Crystal record: AgSbTeSe (I-4m2)

This crystal was derived from AgSbTe2 (P4/mmm) by replacing 50% of the Te by Se in an ordered pattern.

r2SCAN: meta-GGA DFT (VASP), gave the structure
PBEsol: plane-wave DFT (VASP), relaxed for itself
SevenNet-l3i5: machine-learned potential, relaxed for itself

Computing times, on virtual CPUs of a shared server
Method | k-points | One run
r2SCAN (VASP) | 7×7×7 | not given
r2SCAN (GPAW) | 7×7×7 | 3.1 min on 8 CPUs
PBEsol (VASP) | 7×7×7 | not given
LAK (VASP) | 7×7×7 | not given
SevenNet-l3i5 | n/a | under 1 s on 1 CPU
One run is the wall time to compute the 8-atom cell from scratch, at fixed geometry with those k-points, plus any analysis of its bands, orbitals and charges, which differs between methods.

A machine-learned potential finds that this structure, once disturbed, distorts and gains at least 34 meV per atom. The density of states is a broadened average over interpolated bands, and can be 20% or more from the value at the Fermi level itself.

The crystal is tetragonal (I-4m2). Its primitive cell in extended XYZ format, in Å:
8
Lattice="-4.2182 4.2182 0 -4.2182 -4.2182 0 4.2182 0 5.8238" pbc="T T T"
Ag -2.109 -2.109 0.06
Ag -2.109 -2.109 5.763
Sb 0 0 2.788
Sb -4.218 0 3.036
Se -2.109 -2.109 2.912
Se 0 0 0
Te -2.109 2.109 2.912
Te -4.218 0 0

Method | Formation energy (eV/atom) | Volume per atom (Å³) | Density of states within 0.4 eV of E_F (states/eV per atom)
r2SCAN | −0.080 | 25.91 | 0.37
PBEsol | −0.063 | 24.93 | 0.38
SevenNet-l3i5 | −0.062 | 26.42 | n/a

It has no band gap in r2SCAN, and the states at the Fermi level are mainly Te p, Sb p and Ag d.

At 0 K, SevenNet-l3i5 finds it unstable, with imaginary vibration at the zone centre (down to 125i cm⁻¹).